Relaxed structures: Nb2O5

Sheets with different numbers of (001) layers were taken from layered Nb2O5, stacked as in the bulk. Each sheet stands free in vacuum, and its atoms and in-plane lattice relaxed.

A sheet of Nb2O5 (P21/m), 1 layer, relaxed in PBE+D3(BJ):
14
Lattice="3.8079 0 0 0 6.6832 0 0 0 20.6041" pbc="T T F"
O 2.856 2.171 6.479
Nb 2.856 1.769 8.128
O 2.856 6.437 8.088
O 0.952 1.709 8.844
O 2.856 3.68 8.965
Nb 2.856 5.366 9.592
O 0.952 5.723 10.065
O 2.856 0.96 10.539
Nb 0.952 1.317 11.012
O 0.952 3.003 11.639
O 2.856 4.975 11.761
O 0.952 0.246 12.517
Nb 0.952 4.915 12.476
O 0.952 4.512 14.125

A sheet of Nb2O5 (P21/m), 2 layers, relaxed in PBE+D3(BJ):
28
Lattice="3.8079 0 0 0 6.687 0 0 0 27.6928" pbc="T T F"
O 2.856 2.168 6.49
Nb 2.856 1.769 8.139
O 2.856 6.439 8.086
O 0.952 1.698 8.856
O 2.856 3.684 8.957
Nb 2.856 5.369 9.587
O 0.952 5.718 10.069
O 2.856 0.95 10.538
Nb 0.952 1.323 11.021
O 0.952 3.043 11.538
O 2.856 4.982 11.756
Nb 0.952 4.904 12.447
O 0.952 0.212 12.51
O 2.856 2.196 13.579
O 0.952 4.509 14.114
Nb 2.856 1.801 15.246
O 2.856 6.493 15.183
O 0.952 1.723 15.936
O 2.856 3.662 16.155
Nb 2.856 5.382 16.672
O 0.952 5.755 17.155
O 2.856 0.987 17.623
Nb 0.952 1.336 18.106
O 0.952 3.021 18.736
O 2.856 5.007 18.837
O 0.952 0.266 19.607
Nb 0.952 4.935 19.554
O 0.952 4.537 21.203
